CsCuMnF5 (Imma)

The starting structure is that of CsPdNiF5 (Imma), with Ni replaced by Mn, and Pd replaced by Cu.

Method
VASP relaxed the atoms and the lattice in PBE+U, with PBE PAW potentials (F, Mn_pv, Cu, Cs_sv), a 520 eV cutoff, Gaussian smearing of 0.05 eV, U = 3.9 eV on Mn d and 4×4×4 k-points along the computed cell's own vectors. r2SCAN was run once at that geometry, with no U, from the same starting spins. The spins are collinear and spin–orbit coupling is left out, so no moment has an orbital part. An atom's moment is the part within a sphere round it, so the atoms' moments needn't add up to the cell's. In a test, such moments on V to Ni lay typically 0.2 to 0.4 μB from measured ordered moments. In a test, a search of spin orders like the one below ended with antiparallel spins for three in four known antiferromagnets, and with parallel ones for seven in eight ferromagnets.

Computing times, on virtual CPUs of a shared server
Method | k-points | Work | Runs | Total CPU time
PBE+U (VASP) | 4×4×4 | 1 cell of 16 atoms, relaxed | 9 | 3.8 h
r2SCAN (VASP) | 4×4×4 | 1 cell of 16 atoms, fixed geometry | 1 | 66 min
A total includes any relaxation, mostly from another method's geometry, and further runs for band edges, spin states, other properties or references, whose cells and meshes can differ.

The PBE+U formation energy is against the pure elements, each relaxed by the same method but with no U on Mn. It includes the fitted corrections of Wang et al. (2021) that the Materials Project uses: −0.462 eV for each F and −1.668 eV for each Mn. In a test on known compounds, such values lay typically 0.05 eV per atom from measured enthalpies, and over 0.18 in one case of ten. It doesn't show whether the crystal is stable against other compounds.

Structure
The crystal is orthorhombic (Imma). Its 16-atom cell in extended XYZ format, in Å:
16
Lattice="-3.3566 3.8628 5.3708 3.3566 -3.8628 5.3708 3.3566 3.8628 -5.3708" pbc="T T T"
F 1.819 4.443 4.035
F 5.175 -0.58 1.335
F 1.538 4.443 1.335
F 1.538 3.283 -1.335
F 1.538 -0.58 1.335
F -1.819 4.443 4.035
F 0 1.931 0.859
F 3.357 1.931 4.512
F 1.819 0.58 6.706
F 1.819 -0.58 4.035
Mn 0 3.863 0
Mn 0 0 0
Cu 1.678 1.931 -2.685
Cu 1.678 -1.931 2.685
Cs 3.357 1.931 1.257
Cs 0 1.931 4.114

Spin moments in μB, in the same order of atoms:
PBE+U: −0.05 −0.05 −0.05 −0.05 −0.05 −0.05 0.02 0.02 −0.05 −0.05 4.59 4.59 −0.60 −0.60 0.00 0.00
r2SCAN: −0.03 −0.03 −0.03 −0.03 −0.03 −0.03 0.04 0.04 −0.03 −0.03 4.49 4.49 −0.62 −0.62 0.00 0.00

Results
Net spin moment of the 16-atom cell: PBE+U gives 8.00 μB, r2SCAN gives 8.00 μB
Formation energy: PBE+U gives −2.611 eV/atom
Volume: PBE+U gives 17.41 Å³ per atom

In PBE+U the state given has antiparallel spins that don't cancel, and a gap at the computed k-points. Its spins started with sizes of 5 μB on Mn and 1 μB on Cu. The crystal was first relaxed from a start with parallel spins, and two other patterns of signs were then tried at that geometry. The lower lay 74 meV per atom of Cu or Mn below the first state, so it was relaxed in its turn and is the one given. The first had parallel spins, with a net moment of 11.94 μB for this cell. An order that wasn't tried may lie lower. The relaxation kept the symmetry of the atoms and their starting spins. Any distortions of under 0.02 Å were then averaged out.